Relaxed structures: Bi5Sb3

A uniaxial stress strained Bi5Sb3 along [11-20]. Positive strain is tensile. The atoms and the rest of the lattice relaxed, so that the only stress is the imposed one.

Bi5Sb3 (R3m), relaxed in PBE (our DFT code):
{"group": "R3m", "cell": {"a": 9.023, "c": 11.983}, "sites": [["Bi", "3a", 0, 0, 0.2337], ["Bi", "3a", 0, 0, 0.7691], ["Bi", "9b", 0.1693, 0.3386, 0.1004], ["Sb", "9b", 0.1667, 0.3334, 0.5654]]}

Bi5Sb3 (R3m), relaxed in PW91 (VASP):
{"group": "R3m", "cell": {"a": 9.04, "c": 11.937}, "sites": [["Bi", "3a", 0, 0, 0.2343], ["Bi", "3a", 0, 0, 0.7684], ["Bi", "9b", 0.1692, 0.3384, 0.0998], ["Sb", "9b", 0.1668, 0.3336, 0.5659]]}

Bi5Sb3 (R3m), relaxed in r2SCAN+D4 (our DFT code):
{"group": "R3m", "cell": {"a": 8.918, "c": 11.914}, "sites": [["Bi", "3a", 0, 0, 0.2342], ["Bi", "3a", 0, 0, 0.7691], ["Bi", "9b", 0.1688, 0.3376, 0.1009], ["Sb", "9b", 0.0002, 0.5001, 0.2313]]}

Bi5Sb3 (R3m), -1.6% uniaxial strain along [11-20], relaxed in r2SCAN (our DFT code):
{"group": "Cm", "cell": {"a": 9.706, "b": 8.8, "c": 6.559, "beta": 95.42}, "sites": [["Bi", "2a", 0.2332, 0, 0.267], ["Bi", "2a", 0.2706, 0.5, 0.7296], ["Bi", "2a", 0.2712, 0, 0.736], ["Bi", "4b", 0.0177, 0.2529, 0.229], ["Sb", "2a", 0.2294, 0.5, 0.2694], ["Sb", "4b", 0.4801, 0.2497, 0.77]]}

Bi5Sb3 (R3m), -1.6% uniaxial strain along [11-20], relaxed in PBE (our DFT code):
{"group": "Cm", "cell": {"a": 9.643, "b": 8.879, "c": 6.568, "beta": 94.3}, "sites": [["Bi", "2a", 0.2342, 0, 0.2667], ["Bi", "2a", 0.269, 0.5, 0.7307], ["Bi", "2a", 0.2698, 0, 0.7385], ["Bi", "4b", 0.0157, 0.2535, 0.2301], ["Sb", "2a", 0.2317, 0.5, 0.2682], ["Sb", "4b", 0.482, 0.2501, 0.7679]]}

Bi5Sb3 (R3m), -1.6% uniaxial strain along [11-20], relaxed in r2SCAN+D4 (our DFT code):
{"group": "Cm", "cell": {"a": 9.578, "b": 8.776, "c": 6.505, "beta": 94.65}, "sites": [["Bi", "2a", 0.2342, 0, 0.2659], ["Bi", "2a", 0.2693, 0.5, 0.7308], ["Bi", "2a", 0.2699, 0, 0.7369], ["Bi", "4b", 0.0166, 0.2528, 0.2302], ["Sb", "2a", 0.2308, 0.5, 0.2685], ["Sb", "4b", 0.4813, 0.2499, 0.7687]]}

Bi5Sb3 (R3m), -0.8% uniaxial strain along [11-20], relaxed in r2SCAN (our DFT code):
{"group": "Cm", "cell": {"a": 9.638, "b": 8.872, "c": 6.563, "beta": 95.47}, "sites": [["Bi", "2a", 0.2333, 0, 0.2673], ["Bi", "2a", 0.2703, 0.5, 0.7292], ["Bi", "2a", 0.2709, 0, 0.7357], ["Bi", "4b", 0.0175, 0.2531, 0.2287], ["Sb", "2a", 0.2298, 0.5, 0.2697], ["Sb", "4b", 0.4804, 0.2497, 0.7704]]}

Bi5Sb3 (R3m), -0.8% uniaxial strain along [11-20], relaxed in PBE (our DFT code):
{"group": "Cm", "cell": {"a": 9.58, "b": 8.951, "c": 6.569, "beta": 94.32}, "sites": [["Bi", "2a", 0.2341, 0, 0.2667], ["Bi", "2a", 0.2688, 0.5, 0.7305], ["Bi", "2a", 0.2695, 0, 0.7382], ["Bi", "4b", 0.0155, 0.2538, 0.23], ["Sb", "2a", 0.2322, 0.5, 0.2683], ["Sb", "4b", 0.4822, 0.2501, 0.7681]]}

Bi5Sb3 (R3m), -0.8% uniaxial strain along [11-20], relaxed in r2SCAN+D4 (our DFT code):
{"group": "Cm", "cell": {"a": 9.515, "b": 8.847, "c": 6.509, "beta": 94.7}, "sites": [["Bi", "2a", 0.2343, 0, 0.2664], ["Bi", "2a", 0.2691, 0.5, 0.7304], ["Bi", "2a", 0.2696, 0, 0.7366], ["Bi", "4b", 0.0164, 0.253, 0.2299], ["Sb", "2a", 0.2312, 0.5, 0.2688], ["Sb", "4b", 0.4815, 0.2499, 0.769]]}

Bi5Sb3 (R3m), +0.8% uniaxial strain along [11-20], relaxed in r2SCAN (our DFT code):
{"group": "Cm", "cell": {"a": 9.551, "b": 9.015, "c": 6.539, "beta": 95.42}, "sites": [["Bi", "2a", 0.2326, 0, 0.2659], ["Bi", "2a", 0.2708, 0.5, 0.7305], ["Bi", "2a", 0.2713, 0, 0.7363], ["Bi", "4b", 0.018, 0.2536, 0.2301], ["Sb", "2a", 0.2297, 0.5, 0.2686], ["Sb", "4b", 0.4799, 0.2496, 0.7693]]}

Bi5Sb3 (R3m), +0.8% uniaxial strain along [11-20], relaxed in PBE (our DFT code):
{"group": "Cm", "cell": {"a": 9.505, "b": 9.095, "c": 6.551, "beta": 94.4}, "sites": [["Bi", "2a", 0.2331, 0, 0.2653], ["Bi", "2a", 0.2696, 0.5, 0.7319], ["Bi", "2a", 0.2701, 0, 0.7386], ["Bi", "4b", 0.0161, 0.2542, 0.2312], ["Sb", "2a", 0.2317, 0.5, 0.2673], ["Sb", "4b", 0.4816, 0.2501, 0.7672]]}

Bi5Sb3 (R3m), +0.8% uniaxial strain along [11-20], relaxed in r2SCAN+D4 (our DFT code):
{"group": "Cm", "cell": {"a": 9.43, "b": 8.99, "c": 6.488, "beta": 94.7}, "sites": [["Bi", "2a", 0.2335, 0, 0.2649], ["Bi", "2a", 0.2696, 0.5, 0.7318], ["Bi", "2a", 0.2701, 0, 0.7371], ["Bi", "4b", 0.0169, 0.2535, 0.2312], ["Sb", "2a", 0.231, 0.5, 0.2677], ["Sb", "4b", 0.481, 0.2498, 0.768]]}

Bi5Sb3 (R3m), +1.6% uniaxial strain along [11-20], relaxed in r2SCAN (our DFT code):
{"group": "Cm", "cell": {"a": 9.493, "b": 9.086, "c": 6.54, "beta": 95.47}, "sites": [["Bi", "2a", 0.2326, 0, 0.266], ["Bi", "2a", 0.2707, 0.5, 0.7304], ["Bi", "2a", 0.2711, 0, 0.7359], ["Bi", "4b", 0.0179, 0.2537, 0.2299], ["Sb", "2a", 0.23, 0.5, 0.2689], ["Sb", "4b", 0.4799, 0.2497, 0.7694]]}

Bi5Sb3 (R3m), +1.6% uniaxial strain along [11-20], relaxed in PBE (our DFT code):
{"group": "Cm", "cell": {"a": 9.449, "b": 9.167, "c": 6.55, "beta": 94.44}, "sites": [["Bi", "2a", 0.233, 0, 0.265], ["Bi", "2a", 0.2695, 0.5, 0.732], ["Bi", "2a", 0.2699, 0, 0.7382], ["Bi", "4b", 0.0161, 0.2544, 0.2313], ["Sb", "2a", 0.232, 0.5, 0.2675], ["Sb", "4b", 0.4817, 0.2501, 0.7674]]}

Bi5Sb3 (R3m), +1.6% uniaxial strain along [11-20], relaxed in PW91 (VASP):
{"group": "Cm", "cell": {"a": 9.429, "b": 9.187, "c": 6.548, "beta": 94.14}, "sites": [["Bi", "2a", 0.2335, 0, 0.264], ["Bi", "2a", 0.2689, 0.5, 0.7328], ["Bi", "2a", 0.2694, 0, 0.7383], ["Bi", "4b", 0.0156, 0.2543, 0.232], ["Sb", "2a", 0.2327, 0.5, 0.2672], ["Sb", "4b", 0.4822, 0.2502, 0.7668]]}

Bi5Sb3 (R3m), +1.6% uniaxial strain along [11-20], relaxed in r2SCAN+D4 (our DFT code):
{"group": "Cm", "cell": {"a": 9.377, "b": 9.061, "c": 6.488, "beta": 94.78}, "sites": [["Bi", "2a", 0.2334, 0, 0.2647], ["Bi", "2a", 0.2695, 0.5, 0.7318], ["Bi", "2a", 0.27, 0, 0.7366], ["Bi", "4b", 0.0169, 0.2538, 0.2312], ["Sb", "2a", 0.2313, 0.5, 0.268], ["Sb", "4b", 0.481, 0.2497, 0.7682]]}

Bi5Sb3 (R3m), +1.6% uniaxial strain along [11-20], other dimensions held, relaxed in r2SCAN (our DFT code):
{"group": "Cm", "cell": {"a": 9.588, "b": 9.086, "c": 6.556, "beta": 95.45}, "sites": [["Bi", "2a", 0.2318, 0, 0.2659], ["Bi", "2a", 0.2716, 0.5, 0.7304], ["Bi", "2a", 0.2721, 0, 0.7359], ["Bi", "4b", 0.0187, 0.2538, 0.2299], ["Sb", "2a", 0.2289, 0.5, 0.2688], ["Sb", "4b", 0.4792, 0.2495, 0.7696]]}

Bi5Sb3 (R3m), +1.6% uniaxial strain along [11-20], other dimensions held, relaxed in PBE (our DFT code):
{"group": "Cm", "cell": {"a": 9.537, "b": 9.167, "c": 6.564, "beta": 94.37}, "sites": [["Bi", "2a", 0.2323, 0, 0.2649], ["Bi", "2a", 0.2704, 0.5, 0.7319], ["Bi", "2a", 0.2709, 0, 0.7384], ["Bi", "4b", 0.0168, 0.2544, 0.2313], ["Sb", "2a", 0.231, 0.5, 0.2674], ["Sb", "4b", 0.4809, 0.2499, 0.7674]]}

Bi5Sb3 (R3m), +1.6% uniaxial strain along [11-20], other dimensions held, relaxed in r2SCAN+D4 (our DFT code):
{"group": "Cm", "cell": {"a": 9.466, "b": 9.061, "c": 6.503, "beta": 94.69}, "sites": [["Bi", "2a", 0.2326, 0, 0.2648], ["Bi", "2a", 0.2704, 0.5, 0.7318], ["Bi", "2a", 0.271, 0, 0.7369], ["Bi", "4b", 0.0176, 0.2538, 0.2312], ["Sb", "2a", 0.2303, 0.5, 0.2678], ["Sb", "4b", 0.4803, 0.2497, 0.7682]]}
